Relaxed structures: FePtPd2Ni4

In FePtPd2Ni4, one Ni atom in 16 (next to 4 Ni, 4 Pd and 4 Pt) was replaced by Ga or Au. All runs used one cell of 32 atoms, in which the atoms and the lattice relaxed.

Ga substituting for Ni (next to 4 Ni, 4 Pd and 4 Pt) in FePtPd2Ni4 (Pmmm), 1 in 16, spin-polarized, relaxed in PBEsol:
{"group": "Fmmm", "cell": {"a": 7.47, "b": 14.261, "c": 14.858}, "sites": [["Fe", "16k", 0.25, 0.1254, 0.25], ["Ga", "4a", 0, 0, 0], ["Ni", "4b", 0, 0, 0.5], ["Ni", "8c", 0, 0.25, 0.25], ["Ni", "8h", 0, 0.2491, 0], ["Ni", "8i", 0, 0, 0.25], ["Ni", "16j", 0.25, 0.25, 0.1315], ["Ni", "16n", 0.2455, 0, 0.3665], ["Pd", "16m", 0, 0.1253, 0.1303], ["Pd", "16m", 0, 0.1256, 0.3697], ["Pt", "16o", 0.2483, 0.1253, 0.5]]}

Ga substituting for Ni (next to 4 Ni, 4 Pd and 4 Pt) in FePtPd2Ni4 (Pmmm), 1 in 16, spin-polarized, relaxed in r2SCAN:
{"group": "Fmmm", "cell": {"a": 7.551, "b": 14.313, "c": 14.982}, "sites": [["Fe", "16k", 0.25, 0.1254, 0.25], ["Ga", "4b", 0, 0, 0.5], ["Ni", "4a", 0, 0, 0], ["Ni", "8c", 0, 0.25, 0.25], ["Ni", "8h", 0, 0.2497, 0.5], ["Ni", "8i", 0, 0, 0.25], ["Ni", "16j", 0.25, 0.25, 0.1318], ["Ni", "16n", 0.2454, 0, 0.1334], ["Pd", "16m", 0, 0.1254, 0.1299], ["Pd", "16m", 0, 0.1255, 0.3696], ["Pt", "16o", 0.2493, 0.1254, 0]]}

Au substituting for Ni (next to 4 Ni, 4 Pd and 4 Pt) in FePtPd2Ni4 (Pmmm), 1 in 16, spin-polarized, relaxed in PBEsol:
{"group": "Fmmm", "cell": {"a": 7.444, "b": 14.454, "c": 14.853}, "sites": [["Au", "4b", 0, 0, 0.5], ["Fe", "16k", 0.25, 0.1242, 0.25], ["Ni", "4a", 0, 0, 0], ["Ni", "8c", 0, 0.25, 0.25], ["Ni", "8h", 0, 0.2483, 0.5], ["Ni", "8i", 0, 0, 0.2507], ["Ni", "16j", 0.25, 0.25, 0.1331], ["Ni", "16n", 0.2465, 0, 0.132], ["Pd", "16m", 0, 0.125, 0.1315], ["Pd", "16m", 0, 0.1277, 0.3681], ["Pt", "16o", 0.243, 0.1304, 0]]}

Au substituting for Ni (next to 4 Ni, 4 Pd and 4 Pt) in FePtPd2Ni4 (Pmmm), 1 in 16, spin-polarized, relaxed in r2SCAN:
{"group": "Fmmm", "cell": {"a": 7.537, "b": 14.543, "c": 14.933}, "sites": [["Au", "4a", 0, 0, 0], ["Fe", "16k", 0.25, 0.124, 0.25], ["Ni", "4b", 0, 0, 0.5], ["Ni", "8c", 0, 0.25, 0.25], ["Ni", "8h", 0, 0.2488, 0], ["Ni", "8i", 0, 0, 0.2492], ["Ni", "16j", 0.25, 0.25, 0.1334], ["Ni", "16n", 0.246, 0, 0.3682], ["Pd", "16m", 0, 0.1248, 0.3688], ["Pd", "16m", 0, 0.1281, 0.1319], ["Pt", "16o", 0.2435, 0.1307, 0.5]]}
